Relaxed structures: CuGe2N3

Biaxial strain was applied to CuGe2N3 in the (001) plane. Positive strain is tensile. Indices refer to the conventional cell of the ordered crystal (Cmc21). The atoms and the rest of the lattice relaxed, so that the only stress is the imposed one.

CuGe2N3 (Cmc21), relaxed in PBE (GPAW):
{"group": "Cmc2_1", "cell": {"a": 9.614, "b": 5.554, "c": 5.241}, "sites": [["Cu", "4a", 0, 0.3362, 0.5026], ["Ge", "8b", 0.1643, 0.1665, 0.9919], ["N", "4a", 0, 0.307, 0.89], ["N", "8b", 0.1842, 0.1506, 0.3557]]}

CuGe2N3 (Cmc21), -0.8% biaxial strain in the (001) plane, relaxed in PBE (GPAW):
{"group": "Cmc2_1", "cell": {"a": 9.537, "b": 5.51, "c": 5.265}, "sites": [["Cu", "4a", 0, 0.3313, 0.5049], ["Ge", "8b", 0.1642, 0.1669, 0.9922], ["N", "4a", 0, 0.3106, 0.8899], ["N", "8b", 0.1835, 0.1508, 0.3544]]}

CuGe2N3 (Cmc21), -1.6% biaxial strain in the (001) plane, relaxed in PBE (GPAW):
{"group": "Cmc2_1", "cell": {"a": 9.46, "b": 5.465, "c": 5.289}, "sites": [["Cu", "4a", 0, 0.3273, 0.5075], ["Ge", "8b", 0.1642, 0.1672, 0.9924], ["N", "4a", 0, 0.3138, 0.8896], ["N", "8b", 0.1828, 0.1512, 0.353]]}

CuGe2N3 (Cmc21), -2.4% biaxial strain in the (001) plane, relaxed in PBE (GPAW):
{"group": "Cmc2_1", "cell": {"a": 9.383, "b": 5.421, "c": 5.314}, "sites": [["Cu", "4a", 0, 0.3246, 0.4899], ["Ge", "8b", 0.1642, 0.1672, 0.0072], ["N", "4a", 0, 0.3165, 0.111], ["N", "8b", 0.1822, 0.1517, 0.6483]]}

CuGe2N3 (Cmc21), -2.4% biaxial strain in the (001) plane, other dimensions held, relaxed in PBE (GPAW):
{"group": "Cmc2_1", "cell": {"a": 9.383, "b": 5.421, "c": 5.241}, "sites": [["Cu", "4a", 0, 0.3237, 0.4934], ["Ge", "8b", 0.1638, 0.1681, 0.0072], ["N", "4a", 0, 0.3172, 0.1111], ["N", "8b", 0.1825, 0.1509, 0.6466]]}
